Relaxed structures: NbPd3

Shear strain was applied to NbPd3 between [110] and [001]. The strain is the decrease of the right angle between them, in hundredths of a radian. Only the atoms relaxed in the strained cells.

NbPd3 (I4/mmm), relaxed in vdW-DF3-opt1 (Quantum ESPRESSO):
{"group": "I4/mmm", "cell": {"a": 3.893, "c": 8.004}, "sites": [["Nb", "2a", 0, 0, 0], ["Pd", "2b", 0, 0, 0.5], ["Pd", "4d", 0, 0.5, 0.25]]}

NbPd3 (I4/mmm), relaxed in optB86b-vdW (VASP):
{"group": "I4/mmm", "cell": {"a": 3.9, "c": 8.017}, "sites": [["Nb", "2a", 0, 0, 0], ["Pd", "2b", 0, 0, 0.5], ["Pd", "4d", 0, 0.5, 0.25]]}

NbPd3 (I4/mmm), +1.8% shear strain between [110] and [001], relaxed in r2SCAN (our DFT code):
{"group": "C2/m", "cell": {"a": 5.517, "b": 5.516, "c": 4.829, "beta": 123.8}, "sites": [["Nb", "2a", 0, 0, 0], ["Pd", "2b", 0, 0.5, 0], ["Pd", "4h", 0, 0.2497, 0.5]]}

NbPd3 (I4/mmm), +1.8% shear strain between [110] and [001], relaxed in PBEsol (our DFT code):
{"group": "C2/m", "cell": {"a": 5.484, "b": 5.483, "c": 4.795, "beta": 123.84}, "sites": [["Nb", "2a", 0, 0, 0], ["Pd", "2b", 0, 0.5, 0], ["Pd", "4h", 0, 0.2497, 0.5]]}

NbPd3 (I4/mmm), +1.8% shear strain between [110] and [001], relaxed in vdW-DF3-opt1 (Quantum ESPRESSO):
{"group": "C2/m", "cell": {"a": 5.506, "b": 5.506, "c": 4.817, "beta": 123.82}, "sites": [["Nb", "2a", 0, 0, 0], ["Pd", "2b", 0, 0.5, 0], ["Pd", "4h", 0, 0.2497, 0.5]]}

NbPd3 (I4/mmm), +1.8% shear strain between [110] and [001], relaxed in optB86b-vdW (VASP):
{"group": "C2/m", "cell": {"a": 5.516, "b": 5.516, "c": 4.825, "beta": 123.82}, "sites": [["Nb", "2a", 0, 0, 0], ["Pd", "2b", 0, 0.5, 0], ["Pd", "4h", 0, 0.2497, 0.5]]}

NbPd3 (I4/mmm), +1.8% shear strain between [110] and [001], relaxed in HSE06 (our DFT code):
{"group": "C2/m", "cell": {"a": 5.499, "b": 5.499, "c": 4.814, "beta": 123.8}, "sites": [["Nb", "2a", 0, 0, 0], ["Pd", "2b", 0, 0.5, 0], ["Pd", "4h", 0, 0.2496, 0.5]]}

NbPd3 (I4/mmm), +3.6% shear strain between [110] and [001], relaxed in r2SCAN (our DFT code):
{"group": "C2/m", "cell": {"a": 5.517, "b": 5.516, "c": 4.788, "beta": 123.09}, "sites": [["Nb", "2a", 0, 0, 0], ["Pd", "2b", 0, 0.5, 0], ["Pd", "4h", 0, 0.2493, 0.5]]}

NbPd3 (I4/mmm), +3.6% shear strain between [110] and [001], relaxed in PBEsol (our DFT code):
{"group": "C2/m", "cell": {"a": 5.484, "b": 5.483, "c": 4.754, "beta": 123.14}, "sites": [["Nb", "2a", 0, 0, 0], ["Pd", "2b", 0, 0.5, 0], ["Pd", "4h", 0, 0.2495, 0.5]]}

NbPd3 (I4/mmm), +3.6% shear strain between [110] and [001], relaxed in vdW-DF3-opt1 (Quantum ESPRESSO):
{"group": "C2/m", "cell": {"a": 5.507, "b": 5.506, "c": 4.776, "beta": 123.12}, "sites": [["Nb", "2a", 0, 0, 0], ["Pd", "2b", 0, 0.5, 0], ["Pd", "4h", 0, 0.2494, 0.5]]}

NbPd3 (I4/mmm), +3.6% shear strain between [110] and [001], relaxed in optB86b-vdW (VASP):
{"group": "C2/m", "cell": {"a": 5.516, "b": 5.516, "c": 4.784, "beta": 123.12}, "sites": [["Nb", "2a", 0, 0, 0], ["Pd", "2b", 0, 0.5, 0], ["Pd", "4h", 0, 0.2495, 0.5]]}

NbPd3 (I4/mmm), +3.6% shear strain between [110] and [001], relaxed in HSE06 (our DFT code):
{"group": "C2/m", "cell": {"a": 5.5, "b": 5.499, "c": 4.773, "beta": 123.09}, "sites": [["Nb", "2a", 0, 0, 0], ["Pd", "2b", 0, 0.5, 0], ["Pd", "4h", 0, 0.2491, 0.5]]}

NbPd3 (I4/mmm), +5.4% shear strain between [110] and [001], relaxed in r2SCAN (our DFT code):
{"group": "C2/m", "cell": {"a": 5.519, "b": 5.516, "c": 4.747, "beta": 122.38}, "sites": [["Nb", "2a", 0, 0, 0], ["Pd", "2b", 0, 0.5, 0], ["Pd", "4h", 0, 0.249, 0.5]]}

NbPd3 (I4/mmm), +5.4% shear strain between [110] and [001], relaxed in PBEsol (our DFT code):
{"group": "C2/m", "cell": {"a": 5.485, "b": 5.483, "c": 4.713, "beta": 122.43}, "sites": [["Nb", "2a", 0, 0, 0], ["Pd", "2b", 0, 0.5, 0], ["Pd", "4h", 0, 0.2492, 0.5]]}

NbPd3 (I4/mmm), +5.4% shear strain between [110] and [001], relaxed in vdW-DF3-opt1 (Quantum ESPRESSO):
{"group": "C2/m", "cell": {"a": 5.508, "b": 5.506, "c": 4.735, "beta": 122.41}, "sites": [["Nb", "2a", 0, 0, 0], ["Pd", "2b", 0, 0.5, 0], ["Pd", "4h", 0, 0.2491, 0.5]]}

NbPd3 (I4/mmm), +5.4% shear strain between [110] and [001], relaxed in optB86b-vdW (VASP):
{"group": "C2/m", "cell": {"a": 5.518, "b": 5.516, "c": 4.743, "beta": 122.41}, "sites": [["Nb", "2a", 0, 0, 0], ["Pd", "2b", 0, 0.5, 0], ["Pd", "4h", 0, 0.2492, 0.5]]}

NbPd3 (I4/mmm), +5.4% shear strain between [110] and [001], relaxed in HSE06 (our DFT code):
{"group": "C2/m", "cell": {"a": 5.501, "b": 5.499, "c": 4.732, "beta": 122.39}, "sites": [["Nb", "2a", 0, 0, 0], ["Pd", "2b", 0, 0.5, 0], ["Pd", "4h", 0, 0.2487, 0.5]]}

NbPd3 (I4/mmm), +5.4% shear strain between [110] and [001], relaxed in WC (SIESTA):
{"group": "C2/m", "cell": {"a": 5.495, "b": 5.493, "c": 4.727, "beta": 122.38}, "sites": [["Nb", "2a", 0, 0, 0], ["Pd", "2b", 0, 0.5, 0], ["Pd", "4h", 0, 0.2494, 0.5]]}
